Relaxed structures: RbLiZnSe2

In RbLiZnSe2, one Se atom in 18 was replaced by As or Sb. All runs used one cell of 45 atoms, in which the atoms and the lattice relaxed.

RbLiZnSe2 (I-4m2), relaxed in HSE06:
{"group": "I-4m2", "cell": {"a": 4.167, "c": 14.255}, "sites": [["Li", "2d", 0, 0.5, 0.75], ["Rb", "2a", 0, 0, 0], ["Se", "4e", 0, 0, 0.3501], ["Zn", "2c", 0, 0.5, 0.25]]}

RbLiZnSe2 (I-4m2), relaxed in r2SCAN+D4:
{"group": "I-4m2", "cell": {"a": 4.131, "c": 14.079}, "sites": [["Li", "2d", 0, 0.5, 0.75], ["Rb", "2a", 0, 0, 0], ["Se", "4e", 0, 0, 0.3515], ["Zn", "2c", 0, 0.5, 0.25]]}

RbLiZnSe2 (I-4m2), relaxed in CAM-B3LYP:
{"group": "I-4m2", "cell": {"a": 4.166, "c": 14.328}, "sites": [["Li", "2d", 0, 0.5, 0.75], ["Rb", "2a", 0, 0, 0], ["Se", "4e", 0, 0, 0.349], ["Zn", "2c", 0, 0.5, 0.25]]}

As substituting for Se in RbLiZnSe2 (I-4m2), 1 in 18, spin-polarized, relaxed in HSE06:
{"group": "Imm2", "cell": {"a": 12.43, "b": 12.546, "c": 14.335}, "sites": [["As", "2a", 0, 0, 0.022], ["Li", "2b", 0, 0.5, 0.4187], ["Li", "4c", 0.168, 0, 0.9033], ["Li", "4d", 0, 0.1667, 0.4176], ["Li", "8e", 0.1654, 0.3338, 0.9166], ["Rb", "2a", 0, 0, 0.6653], ["Rb", "4c", 0.1654, 0.5, 0.1652], ["Rb", "4d", 0, 0.3337, 0.6668], ["Rb", "8e", 0.166, 0.1691, 0.1696], ["Se", "2a", 0, 0, 0.3185], ["Se", "4c", 0.1667, 0.5, 0.817], ["Se", "4c", 0.174, 0.5, 0.5153], ["Se", "4d", 0, 0.3341, 0.0168], ["Se", "4d", 0, 0.3344, 0.3189], ["Se", "8e", 0.1661, 0.1692, 0.8152], ["Se", "8e", 0.1674, 0.1668, 0.5169], ["Zn", "2b", 0, 0.5, 0.918], ["Zn", "4c", 0.1671, 0, 0.4174], ["Zn", "4d", 0, 0.1627, 0.9203], ["Zn", "8e", 0.1685, 0.3322, 0.4167]]}

As substituting for Se in RbLiZnSe2 (I-4m2), 1 in 18, spin-polarized, relaxed in PBEsol:
{"group": "Imm2", "cell": {"a": 12.242, "b": 12.373, "c": 14.037}, "sites": [["As", "2a", 0, 0, 0.0245], ["Li", "2b", 0, 0.5, 0.4187], ["Li", "4c", 0.1661, 0, 0.9044], ["Li", "4d", 0, 0.1667, 0.4174], ["Li", "8e", 0.1652, 0.3338, 0.9164], ["Rb", "2a", 0, 0, 0.6653], ["Rb", "4c", 0.1657, 0.5, 0.1654], ["Rb", "4d", 0, 0.3339, 0.6666], ["Rb", "8e", 0.1656, 0.1689, 0.1693], ["Se", "2a", 0, 0, 0.3157], ["Se", "4c", 0.1666, 0.5, 0.8142], ["Se", "4c", 0.1746, 0.5, 0.518], ["Se", "4d", 0, 0.334, 0.0196], ["Se", "4d", 0, 0.3346, 0.3163], ["Se", "8e", 0.1658, 0.1694, 0.8124], ["Se", "8e", 0.1675, 0.1669, 0.5196], ["Zn", "2b", 0, 0.5, 0.9183], ["Zn", "4c", 0.1672, 0, 0.4175], ["Zn", "4d", 0, 0.1618, 0.9213], ["Zn", "8e", 0.1689, 0.3322, 0.4165]]}

As substituting for Se in RbLiZnSe2 (I-4m2), 1 in 18, spin-polarized, relaxed in r2SCAN:
{"group": "Imm2", "cell": {"a": 12.371, "b": 12.487, "c": 14.241}, "sites": [["As", "2a", 0, 0, 0.0223], ["Li", "2b", 0, 0.5, 0.4187], ["Li", "4c", 0.1674, 0, 0.904], ["Li", "4d", 0, 0.1667, 0.4175], ["Li", "8e", 0.1653, 0.3337, 0.9165], ["Rb", "2a", 0, 0, 0.6654], ["Rb", "4c", 0.1655, 0.5, 0.1654], ["Rb", "4d", 0, 0.3339, 0.6665], ["Rb", "8e", 0.166, 0.1691, 0.1695], ["Se", "2a", 0, 0, 0.3178], ["Se", "4c", 0.1666, 0.5, 0.8162], ["Se", "4c", 0.1739, 0.5, 0.5161], ["Se", "4d", 0, 0.3339, 0.0175], ["Se", "4d", 0, 0.3344, 0.3182], ["Se", "8e", 0.1661, 0.1691, 0.8145], ["Se", "8e", 0.1674, 0.1669, 0.5176], ["Zn", "2b", 0, 0.5, 0.9181], ["Zn", "4c", 0.1672, 0, 0.4174], ["Zn", "4d", 0, 0.1619, 0.9208], ["Zn", "8e", 0.1686, 0.3322, 0.4166]]}

As substituting for Se in RbLiZnSe2 (I-4m2), 1 in 18, spin-polarized, relaxed in r2SCAN+D4:
{"group": "Imm2", "cell": {"a": 12.315, "b": 12.435, "c": 14.157}, "sites": [["As", "2a", 0, 0, 0.023], ["Li", "2b", 0, 0.5, 0.4188], ["Li", "4c", 0.1672, 0, 0.9042], ["Li", "4d", 0, 0.1667, 0.4175], ["Li", "8e", 0.1653, 0.3337, 0.9164], ["Rb", "2a", 0, 0, 0.6654], ["Rb", "4c", 0.1656, 0.5, 0.1656], ["Rb", "4d", 0, 0.3341, 0.6665], ["Rb", "8e", 0.1659, 0.1691, 0.1692], ["Se", "2a", 0, 0, 0.3171], ["Se", "4c", 0.1666, 0.5, 0.8155], ["Se", "4c", 0.174, 0.5, 0.5169], ["Se", "4d", 0, 0.334, 0.0183], ["Se", "4d", 0, 0.3345, 0.3175], ["Se", "8e", 0.166, 0.1691, 0.8137], ["Se", "8e", 0.1674, 0.1669, 0.5183], ["Zn", "2b", 0, 0.5, 0.9182], ["Zn", "4c", 0.1672, 0, 0.4174], ["Zn", "4d", 0, 0.1619, 0.9207], ["Zn", "8e", 0.1686, 0.3322, 0.4166]]}

As substituting for Se in RbLiZnSe2 (I-4m2), 1 in 18, spin-polarized, relaxed in CAM-B3LYP:
{"group": "Imm2", "cell": {"a": 12.441, "b": 12.538, "c": 14.404}, "sites": [["As", "2a", 0, 0, 0.0209], ["Li", "2b", 0, 0.5, 0.4188], ["Li", "4c", 0.1695, 0, 0.9027], ["Li", "4d", 0, 0.1667, 0.4177], ["Li", "8e", 0.1654, 0.3337, 0.9167], ["Rb", "2a", 0, 0, 0.6652], ["Rb", "4c", 0.1653, 0.5, 0.1651], ["Rb", "4d", 0, 0.3337, 0.6668], ["Rb", "8e", 0.1663, 0.1692, 0.1699], ["Se", "2a", 0, 0, 0.3197], ["Se", "4c", 0.1666, 0.5, 0.8181], ["Se", "4c", 0.1736, 0.5, 0.5143], ["Se", "4d", 0, 0.334, 0.0156], ["Se", "4d", 0, 0.3342, 0.3199], ["Se", "8e", 0.1662, 0.1691, 0.8163], ["Se", "8e", 0.1674, 0.1668, 0.5158], ["Zn", "2b", 0, 0.5, 0.9179], ["Zn", "4c", 0.1672, 0, 0.4173], ["Zn", "4d", 0, 0.1625, 0.9203], ["Zn", "8e", 0.1682, 0.3322, 0.4167]]}

Sb substituting for Se in RbLiZnSe2 (I-4m2), 1 in 18, spin-polarized, relaxed in HSE06:
{"group": "Imm2", "cell": {"a": 12.446, "b": 12.616, "c": 14.418}, "sites": [["Li", "2b", 0, 0.5, 0.4184], ["Li", "4c", 0.1701, 0, 0.8992], ["Li", "4d", 0, 0.1667, 0.4178], ["Li", "8e", 0.1658, 0.3346, 0.9163], ["Rb", "2a", 0, 0, 0.6646], ["Rb", "4c", 0.1649, 0.5, 0.1639], ["Rb", "4d", 0, 0.3344, 0.6658], ["Rb", "8e", 0.1688, 0.1726, 0.1734], ["Sb", "2a", 0, 0, 0.0302], ["Se", "2a", 0, 0, 0.3205], ["Se", "4c", 0.1673, 0.5, 0.8171], ["Se", "4c", 0.1747, 0.5, 0.514], ["Se", "4d", 0, 0.3345, 0.3198], ["Se", "4d", 0, 0.3363, 0.0154], ["Se", "8e", 0.1665, 0.1703, 0.8145], ["Se", "8e", 0.1676, 0.167, 0.5165], ["Zn", "2b", 0, 0.5, 0.9172], ["Zn", "4c", 0.1668, 0, 0.4179], ["Zn", "4d", 0, 0.1681, 0.9184], ["Zn", "8e", 0.1687, 0.332, 0.4169]]}

Sb substituting for Se in RbLiZnSe2 (I-4m2), 1 in 18, spin-polarized, relaxed in PBEsol:
{"group": "Imm2", "cell": {"a": 12.255, "b": 12.443, "c": 14.121}, "sites": [["Li", "2b", 0, 0.5, 0.4191], ["Li", "4c", 0.1681, 0, 0.8996], ["Li", "4d", 0, 0.1667, 0.4175], ["Li", "8e", 0.1656, 0.3345, 0.9162], ["Rb", "2a", 0, 0, 0.6644], ["Rb", "4c", 0.1652, 0.5, 0.1642], ["Rb", "4d", 0, 0.3346, 0.6657], ["Rb", "8e", 0.1686, 0.1728, 0.173], ["Sb", "2a", 0, 0, 0.0325], ["Se", "2a", 0, 0, 0.3173], ["Se", "4c", 0.167, 0.5, 0.8145], ["Se", "4c", 0.176, 0.5, 0.5168], ["Se", "4d", 0, 0.335, 0.3175], ["Se", "4d", 0, 0.3359, 0.0184], ["Se", "8e", 0.1662, 0.1706, 0.8117], ["Se", "8e", 0.1676, 0.1671, 0.519], ["Zn", "2b", 0, 0.5, 0.9178], ["Zn", "4c", 0.1668, 0, 0.4178], ["Zn", "4d", 0, 0.1674, 0.9188], ["Zn", "8e", 0.1692, 0.332, 0.4168]]}

Sb substituting for Se in RbLiZnSe2 (I-4m2), 1 in 18, spin-polarized, relaxed in r2SCAN:
{"group": "Imm2", "cell": {"a": 12.389, "b": 12.56, "c": 14.324}, "sites": [["Li", "2b", 0, 0.5, 0.4185], ["Li", "4c", 0.1696, 0, 0.8998], ["Li", "4d", 0, 0.1667, 0.4177], ["Li", "8e", 0.1657, 0.3345, 0.9162], ["Rb", "2a", 0, 0, 0.6646], ["Rb", "4c", 0.1651, 0.5, 0.1643], ["Rb", "4d", 0, 0.3346, 0.6657], ["Rb", "8e", 0.1691, 0.1729, 0.1731], ["Sb", "2a", 0, 0, 0.0306], ["Se", "2a", 0, 0, 0.3197], ["Se", "4c", 0.1672, 0.5, 0.8164], ["Se", "4c", 0.1745, 0.5, 0.5148], ["Se", "4d", 0, 0.3346, 0.3191], ["Se", "4d", 0, 0.3361, 0.0162], ["Se", "8e", 0.1665, 0.1703, 0.8139], ["Se", "8e", 0.1676, 0.1671, 0.5171], ["Zn", "2b", 0, 0.5, 0.9175], ["Zn", "4c", 0.1668, 0, 0.4178], ["Zn", "4d", 0, 0.1674, 0.9187], ["Zn", "8e", 0.1688, 0.332, 0.4168]]}

Sb substituting for Se in RbLiZnSe2 (I-4m2), 1 in 18, spin-polarized, relaxed in r2SCAN+D4:
{"group": "Imm2", "cell": {"a": 12.332, "b": 12.506, "c": 14.239}, "sites": [["Li", "2b", 0, 0.5, 0.4187], ["Li", "4c", 0.1693, 0, 0.8998], ["Li", "4d", 0, 0.1667, 0.4177], ["Li", "8e", 0.1657, 0.3345, 0.9162], ["Rb", "2a", 0, 0, 0.6648], ["Rb", "4c", 0.1651, 0.5, 0.1646], ["Rb", "4d", 0, 0.3348, 0.6656], ["Rb", "8e", 0.169, 0.173, 0.1728], ["Sb", "2a", 0, 0, 0.0312], ["Se", "2a", 0, 0, 0.3189], ["Se", "4c", 0.1671, 0.5, 0.8156], ["Se", "4c", 0.1747, 0.5, 0.5157], ["Se", "4d", 0, 0.3347, 0.3184], ["Se", "4d", 0, 0.336, 0.017], ["Se", "8e", 0.1664, 0.1703, 0.8131], ["Se", "8e", 0.1676, 0.1671, 0.5178], ["Zn", "2b", 0, 0.5, 0.9175], ["Zn", "4c", 0.1669, 0, 0.4178], ["Zn", "4d", 0, 0.1673, 0.9185], ["Zn", "8e", 0.1689, 0.332, 0.4168]]}

Sb substituting for Se in RbLiZnSe2 (I-4m2), 1 in 18, spin-polarized, relaxed in CAM-B3LYP:
{"group": "Imm2", "cell": {"a": 12.458, "b": 12.607, "c": 14.49}, "sites": [["Li", "2b", 0, 0.5, 0.4181], ["Li", "4c", 0.1718, 0, 0.8988], ["Li", "4d", 0, 0.1666, 0.4181], ["Li", "8e", 0.1658, 0.3345, 0.9164], ["Rb", "2a", 0, 0, 0.6646], ["Rb", "4c", 0.1647, 0.5, 0.1638], ["Rb", "4d", 0, 0.3344, 0.6659], ["Rb", "8e", 0.1692, 0.1726, 0.1736], ["Sb", "2a", 0, 0, 0.0291], ["Se", "2a", 0, 0, 0.322], ["Se", "4c", 0.1674, 0.5, 0.8182], ["Se", "4c", 0.1737, 0.5, 0.5127], ["Se", "4d", 0, 0.3341, 0.3206], ["Se", "4d", 0, 0.3363, 0.0141], ["Se", "8e", 0.1666, 0.1701, 0.8158], ["Se", "8e", 0.1676, 0.1671, 0.5154], ["Zn", "2b", 0, 0.5, 0.917], ["Zn", "4c", 0.1668, 0, 0.4179], ["Zn", "4d", 0, 0.1676, 0.9186], ["Zn", "8e", 0.1684, 0.332, 0.4168]]}
